Relaxed structures: Zr6ZnSb2

Hydrostatic pressure was applied to Zr6ZnSb2. The atoms and the lattice relaxed at each pressure.

Zr6ZnSb2 (P-62m), relaxed in PBEsol (VASP):
{"group": "P-62m", "cell": {"a": 7.64, "c": 3.792}, "sites": [["Sb", "2d", "1/3", "2/3", 0.5], ["Zn", "1a", 0, 0, 0], ["Zr", "3f", 0, 0.5963, 0], ["Zr", "3g", 0, 0.2451, 0.5]]}

Zr6ZnSb2 (P-62m), relaxed in vdW-DF2 (VASP):
{"group": "P-62m", "cell": {"a": 7.86, "c": 3.95}, "sites": [["Sb", "2d", "1/3", "2/3", 0.5], ["Zn", "1a", 0, 0, 0], ["Zr", "3f", 0, 0.5986, 0], ["Zr", "3g", 0, 0.2429, 0.5]]}

Zr6ZnSb2 (P-62m), at 1 GPa, relaxed in r2SCAN (VASP):
{"group": "P-62m", "cell": {"a": 7.682, "c": 3.836}, "sites": [["Sb", "2d", "1/3", "2/3", 0.5], ["Zn", "1a", 0, 0, 0], ["Zr", "3f", 0, 0.596, 0], ["Zr", "3g", 0, 0.2439, 0.5]]}

Zr6ZnSb2 (P-62m), at 1 GPa, relaxed in PBEsol (VASP):
{"group": "P-62m", "cell": {"a": 7.622, "c": 3.778}, "sites": [["Sb", "2d", "1/3", "2/3", 0.5], ["Zn", "1a", 0, 0, 0], ["Zr", "3f", 0, 0.5963, 0], ["Zr", "3g", 0, 0.2454, 0.5]]}

Zr6ZnSb2 (P-62m), at 1 GPa, relaxed in vdW-DF2 (VASP):
{"group": "P-62m", "cell": {"a": 7.839, "c": 3.931}, "sites": [["Sb", "2d", "1/3", "2/3", 0.5], ["Zn", "1a", 0, 0, 0], ["Zr", "3f", 0, 0.5986, 0], ["Zr", "3g", 0, 0.2433, 0.5]]}

Zr6ZnSb2 (P-62m), at 2 GPa, relaxed in r2SCAN (VASP):
{"group": "P-62m", "cell": {"a": 7.664, "c": 3.822}, "sites": [["Sb", "2d", "1/3", "2/3", 0.5], ["Zn", "1a", 0, 0, 0], ["Zr", "3f", 0, 0.596, 0], ["Zr", "3g", 0, 0.2441, 0.5]]}

Zr6ZnSb2 (P-62m), at 2 GPa, relaxed in PBEsol (VASP):
{"group": "P-62m", "cell": {"a": 7.605, "c": 3.765}, "sites": [["Sb", "2d", "1/3", "2/3", 0.5], ["Zn", "1a", 0, 0, 0], ["Zr", "3f", 0, 0.5963, 0], ["Zr", "3g", 0, 0.2456, 0.5]]}

Zr6ZnSb2 (P-62m), at 2 GPa, relaxed in vdW-DF2 (VASP):
{"group": "P-62m", "cell": {"a": 7.818, "c": 3.913}, "sites": [["Sb", "2d", "1/3", "2/3", 0.5], ["Zn", "1a", 0, 0, 0], ["Zr", "3f", 0, 0.5984, 0], ["Zr", "3g", 0, 0.2437, 0.5]]}

Zr6ZnSb2 (P-62m), at 3 GPa, relaxed in r2SCAN (VASP):
{"group": "P-62m", "cell": {"a": 7.648, "c": 3.808}, "sites": [["Sb", "2d", "1/3", "2/3", 0.5], ["Zn", "1a", 0, 0, 0], ["Zr", "3f", 0, 0.5959, 0], ["Zr", "3g", 0, 0.2443, 0.5]]}

Zr6ZnSb2 (P-62m), at 3 GPa, relaxed in PBEsol (VASP):
{"group": "P-62m", "cell": {"a": 7.589, "c": 3.752}, "sites": [["Sb", "2d", "1/3", "2/3", 0.5], ["Zn", "1a", 0, 0, 0], ["Zr", "3f", 0, 0.5963, 0], ["Zr", "3g", 0, 0.2458, 0.5]]}

Zr6ZnSb2 (P-62m), at 3 GPa, relaxed in vdW-DF2 (VASP):
{"group": "P-62m", "cell": {"a": 7.798, "c": 3.896}, "sites": [["Sb", "2d", "1/3", "2/3", 0.5], ["Zn", "1a", 0, 0, 0], ["Zr", "3f", 0, 0.5983, 0], ["Zr", "3g", 0, 0.244, 0.5]]}
